Relaxed structures: Mg2PdAu4Zn

In Mg2PdAu4Zn, one Au atom in 16 was replaced by Ga, In or Hg. All runs used one cell of 32 atoms, in which the atoms and the lattice relaxed.

Mg2PdAu4Zn (P4/mmm), relaxed in r2SCAN:
{"group": "P4/mmm", "cell": {"a": 4.215, "c": 7.428}, "sites": [["Au", "4i", 0, 0.5, 0.241], ["Mg", "1a", 0, 0, 0], ["Mg", "1d", 0.5, 0.5, 0.5], ["Pd", "1b", 0, 0, 0.5], ["Zn", "1c", 0.5, 0.5, 0]]}

Mg2PdAu4Zn (P4/mmm), relaxed in PBEsol:
{"group": "P4/mmm", "cell": {"a": 4.175, "c": 7.426}, "sites": [["Au", "4i", 0, 0.5, 0.2419], ["Mg", "1a", 0, 0, 0], ["Mg", "1d", 0.5, 0.5, 0.5], ["Pd", "1b", 0, 0, 0.5], ["Zn", "1c", 0.5, 0.5, 0]]}

Mg2PdAu4Zn (P4/mmm), relaxed in HSE06:
{"group": "P4/mmm", "cell": {"a": 4.227, "c": 7.463}, "sites": [["Au", "4i", 0, 0.5, 0.2414], ["Mg", "1a", 0, 0, 0], ["Mg", "1d", 0.5, 0.5, 0.5], ["Pd", "1b", 0, 0, 0.5], ["Zn", "1c", 0.5, 0.5, 0]]}

Ga substituting for Au in Mg2PdAu4Zn (P4/mmm), 1 in 16, relaxed in r2SCAN:
32
Lattice="0 8.2445 0 -8.335 0 0 4.1675 4.1222 7.6608" pbc="T T T"
Zn -6.241 6.183 0.021
Zn -2.094 6.183 0.021
Au -4.168 2.061 1.844
Au -6.27 4.075 1.832
Au -2.065 4.075 1.832
Au -4.168 6.183 1.84
Au -6.27 8.292 1.832
Au -2.065 8.292 1.832
Au 0 6.183 1.864
Ga 0 2.061 2.046
Pd 0 3.97 3.784
Pd -4.168 4.135 3.817
Mg -6.246 6.183 3.789
Mg -2.089 6.183 3.789
Pd -4.168 8.231 3.817
Pd 0 8.397 3.784
Mg -6.142 10.306 3.904
Mg -2.193 10.306 3.904
Au 0 6.183 5.715
Au -2.073 4.143 5.797
Au 2.073 4.143 5.797
Au -4.168 6.183 5.795
Au -2.073 8.224 5.797
Au 2.073 8.224 5.797
Au -4.168 10.306 5.862
Au 0 10.306 5.874
Zn -2.106 6.183 7.645
Zn 2.106 6.183 7.645
Mg -4.168 4.133 7.65
Mg 0 4.15 7.659
Mg -4.168 8.234 7.65
Mg 0 8.217 7.659

Ga substituting for Au in Mg2PdAu4Zn (P4/mmm), 1 in 16, relaxed in PBEsol:
32
Lattice="0 8.1667 0 -8.2613 0 0 4.1306 4.0834 7.656" pbc="T T T"
Zn -6.186 6.125 0.019
Zn -2.075 6.125 0.019
Au -6.212 4.038 1.839
Au -2.049 4.038 1.839
Au -4.131 6.125 1.843
Au -6.212 8.212 1.839
Au -2.049 8.212 1.839
Au -4.131 2.042 1.851
Au 0 6.125 1.865
Ga 0 2.042 2.045
Pd 0 3.953 3.787
Pd -4.131 4.099 3.815
Mg -6.194 6.125 3.79
Mg -2.067 6.125 3.79
Pd -4.131 8.151 3.815
Pd 0 8.297 3.787
Mg -6.092 10.208 3.897
Mg -2.169 10.208 3.897
Au 0 6.125 5.717
Au -2.056 4.101 5.789
Au 2.056 4.101 5.789
Au -4.131 6.125 5.787
Au -2.056 8.149 5.789
Au 2.056 8.149 5.789
Au -4.131 10.208 5.846
Au 0 10.208 5.848
Mg -4.131 4.094 7.646
Zn -2.082 6.125 7.638
Zn 2.082 6.125 7.638
Mg -4.131 8.157 7.646
Mg 0 4.107 7.654
Mg 0 8.143 7.654

Ga substituting for Au in Mg2PdAu4Zn (P4/mmm), 1 in 16, relaxed in HSE06:
32
Lattice="0 8.2575 0 -8.3557 0 0 4.1778 4.1288 7.71" pbc="T T T"
Zn -6.256 6.193 0.019
Zn -2.099 6.193 0.019
Au -6.284 4.082 1.85
Au -2.072 4.082 1.85
Au -6.284 8.305 1.85
Au -2.072 8.305 1.85
Au -4.178 2.064 1.852
Au -4.178 6.193 1.853
Au 0 6.193 1.88
Ga 0 2.064 2.076
Pd 0 3.975 3.807
Pd -4.178 4.141 3.842
Mg -6.257 6.193 3.815
Mg -2.099 6.193 3.815
Pd -4.178 8.245 3.842
Pd 0 8.411 3.807
Mg -6.148 10.322 3.932
Mg -2.208 10.322 3.932
Au 0 6.193 5.747
Au -2.078 4.149 5.83
Au 2.078 4.149 5.83
Au -4.178 6.193 5.835
Au -2.078 8.237 5.83
Au 2.078 8.237 5.83
Au -4.178 10.322 5.895
Au 0 10.322 5.902
Mg -4.178 4.135 7.697
Mg 0 4.153 7.707
Zn -2.108 6.193 7.691
Zn 2.108 6.193 7.691
Mg 0 8.233 7.707
Mg -4.178 8.251 7.697

In substituting for Au in Mg2PdAu4Zn (P4/mmm), 1 in 16, relaxed in r2SCAN:
32
Lattice="0 8.3077 0 -8.3544 0 0 4.1772 4.1539 7.6721" pbc="T T T"
Zn -6.242 6.231 0.013
Zn -2.113 6.231 0.013
Au -4.177 2.077 1.829
Au -6.27 4.129 1.837
Au -2.085 4.129 1.837
Au -6.27 8.332 1.837
Au -2.085 8.332 1.837
Au -4.177 6.231 1.859
Au 0 6.231 1.85
In 0 2.077 2.033
Pd 0 4.123 3.835
Pd -4.177 4.168 3.828
Mg -6.267 6.231 3.813
Mg -2.088 6.231 3.813
Pd -4.177 8.294 3.828
Pd 0 8.339 3.835
Mg -6.108 10.385 3.927
Mg -2.247 10.385 3.927
Au -2.081 4.165 5.805
Au 2.081 4.165 5.805
Au -4.177 6.231 5.816
Au 0 6.231 5.796
Au -2.081 8.296 5.805
Au 2.081 8.296 5.805
Au 0 10.385 5.815
Au -4.177 10.385 5.875
Mg -4.177 4.129 7.626
Zn -2.073 6.231 7.621
Zn 2.073 6.231 7.621
Mg -4.177 8.332 7.626
Mg 0 8.313 7.666
Mg 0 12.456 7.666

In substituting for Au in Mg2PdAu4Zn (P4/mmm), 1 in 16, relaxed in PBEsol:
32
Lattice="0 8.2314 0 -8.2805 0 0 4.1402 4.1157 7.6623" pbc="T T T"
Zn -6.189 6.174 0.01
Zn -2.092 6.174 0.01
Au -4.14 2.058 1.837
Au -6.209 4.097 1.844
Au -2.071 4.097 1.844
Au -6.209 8.25 1.844
Au -2.071 8.25 1.844
Au -4.14 6.174 1.86
Au 0 6.174 1.856
In 0 2.058 2.019
Pd -4.14 4.131 3.824
Pd 0 4.088 3.831
Mg -6.21 6.174 3.812
Mg -2.07 6.174 3.812
Pd -4.14 8.216 3.824
Pd 0 8.259 3.831
Mg -6.069 10.289 3.914
Mg -2.212 10.289 3.914
Au -2.064 4.125 5.795
Au 2.064 4.125 5.795
Au -4.14 6.174 5.804
Au 0 6.174 5.781
Au -2.064 8.222 5.795
Au 2.064 8.222 5.795
Au -4.14 10.289 5.85
Au 0 10.289 5.797
Zn -2.052 6.174 7.614
Zn 2.052 6.174 7.614
Mg -4.14 8.258 7.62
Mg -4.14 12.32 7.62
Mg 0 4.112 7.655
Mg 0 8.235 7.655

In substituting for Au in Mg2PdAu4Zn (P4/mmm), 1 in 16, relaxed in HSE06:
32
Lattice="0 8.3259 0 -8.3772 0 0 4.1886 4.1629 7.7138" pbc="T T T"
Zn -6.259 6.244 0.011
Zn -2.118 6.244 0.011
Au -4.189 2.081 1.832
Au -6.284 4.14 1.853
Au -2.093 4.14 1.853
Au -4.189 6.244 1.873
Au 0 6.244 1.852
Au -6.284 8.349 1.853
Au -2.093 8.349 1.853
In 0 2.081 2.065
Mg -6.284 6.244 3.834
Mg -2.093 6.244 3.834
Pd 0 4.139 3.852
Pd -4.189 4.171 3.85
Pd -4.189 8.317 3.85
Pd 0 8.35 3.852
Mg -6.114 10.407 3.95
Mg -2.264 10.407 3.95
Au -2.086 4.174 5.835
Au 2.086 4.174 5.835
Au -4.189 6.244 5.841
Au 0 6.244 5.824
Au -2.086 8.314 5.835
Au 2.086 8.314 5.835
Au 0 10.407 5.831
Au -4.189 10.407 5.909
Mg -4.189 4.143 7.667
Zn -2.08 6.244 7.664
Zn 2.08 6.244 7.664
Mg -4.189 8.346 7.667
Mg 0 8.335 7.705
Mg 0 12.48 7.705

Hg substituting for Au in Mg2PdAu4Zn (P4/mmm), 1 in 16, relaxed in r2SCAN:
32
Lattice="0 8.4684 0 -8.4846 0 0 4.2423 4.2342 7.4" pbc="T T T"
Zn -6.348 6.351 0
Zn -2.137 6.351 0
Au -4.242 2.117 1.746
Au -6.347 4.237 1.773
Au -2.138 4.237 1.773
Au -4.242 6.351 1.801
Au 0 6.351 1.762
Au -6.347 8.465 1.773
Au -2.138 8.465 1.773
Hg 0 2.117 1.921
Pd -4.242 4.228 3.704
Pd 0 4.265 3.703
Mg -2.116 6.351 3.693
Mg 2.116 6.351 3.693
Pd 0 8.438 3.703
Pd -4.242 8.474 3.704
Mg -6.249 10.585 3.745
Mg -2.236 10.585 3.745
Au -2.12 4.236 5.61
Au 2.12 4.236 5.61
Au -4.242 6.351 5.625
Au 0 6.351 5.617
Au -2.12 8.467 5.61
Au 2.12 8.467 5.61
Au 0 10.585 5.576
Au -4.242 10.585 5.668
Mg -4.242 4.231 7.386
Zn -2.095 6.351 7.361
Zn 2.095 6.351 7.361
Mg -4.242 8.472 7.386
Mg 0 8.487 7.384
Mg 0 12.683 7.384

Hg substituting for Au in Mg2PdAu4Zn (P4/mmm), 1 in 16, relaxed in PBEsol:
32
Lattice="0 8.3837 0 -8.3987 0 0 4.1993 4.1918 7.4065" pbc="T T T"
Au -4.199 2.096 1.76
Au -6.283 4.198 1.783
Au -2.116 4.198 1.783
Au -4.199 6.288 1.807
Au 0 6.288 1.775
Au -6.283 8.377 1.783
Au -2.116 8.377 1.783
Hg 0 2.096 1.905
Pd -4.199 4.187 3.706
Pd 0 4.214 3.707
Mg -2.096 6.288 3.699
Mg 2.096 6.288 3.699
Pd -4.199 8.388 3.706
Pd 0 8.361 3.707
Mg -6.204 10.48 3.743
Mg -2.195 10.48 3.743
Au -2.099 4.194 5.611
Au 2.099 4.194 5.611
Au -4.199 6.288 5.618
Au 0 6.288 5.614
Au -2.099 8.382 5.611
Au 2.099 8.382 5.611
Au 0 10.48 5.579
Au -4.199 10.48 5.655
Mg -4.199 4.186 7.393
Zn -2.074 6.288 7.372
Zn 2.074 6.288 7.372
Mg -4.199 8.39 7.393
Mg 0 8.4 7.393
Zn -2.087 10.48 7.405
Zn 2.087 10.48 7.405
Mg 0 12.559 7.393

Hg substituting for Au in Mg2PdAu4Zn (P4/mmm), 1 in 16, relaxed in HSE06:
32
Lattice="0 8.4941 0 -8.5159 0 0 4.258 4.247 7.4245" pbc="T T T"
Zn -6.371 6.371 -0.001
Zn -2.145 6.371 -0.001
Au -4.258 2.124 1.753
Au -6.371 4.249 1.784
Au -2.145 4.249 1.784
Au -4.258 6.371 1.813
Au 0 6.371 1.767
Au -6.371 8.492 1.784
Au -2.145 8.492 1.784
Hg 0 2.124 1.938
Pd -4.258 4.237 3.716
Pd 0 4.278 3.714
Mg -2.121 6.371 3.705
Mg 2.121 6.371 3.705
Pd -4.258 8.504 3.716
Pd 0 8.463 3.714
Mg -6.266 10.618 3.76
Mg -2.25 10.618 3.76
Au -2.127 4.25 5.626
Au 2.127 4.25 5.626
Au -4.258 6.371 5.633
Au 0 6.371 5.632
Au -2.127 8.491 5.626
Au 2.127 8.491 5.626
Au 0 10.618 5.588
Au -4.258 10.618 5.684
Mg -4.258 4.243 7.407
Zn -2.105 6.371 7.387
Zn 2.105 6.371 7.387
Mg -4.258 8.498 7.407
Mg 0 8.513 7.409
Mg 0 12.722 7.409
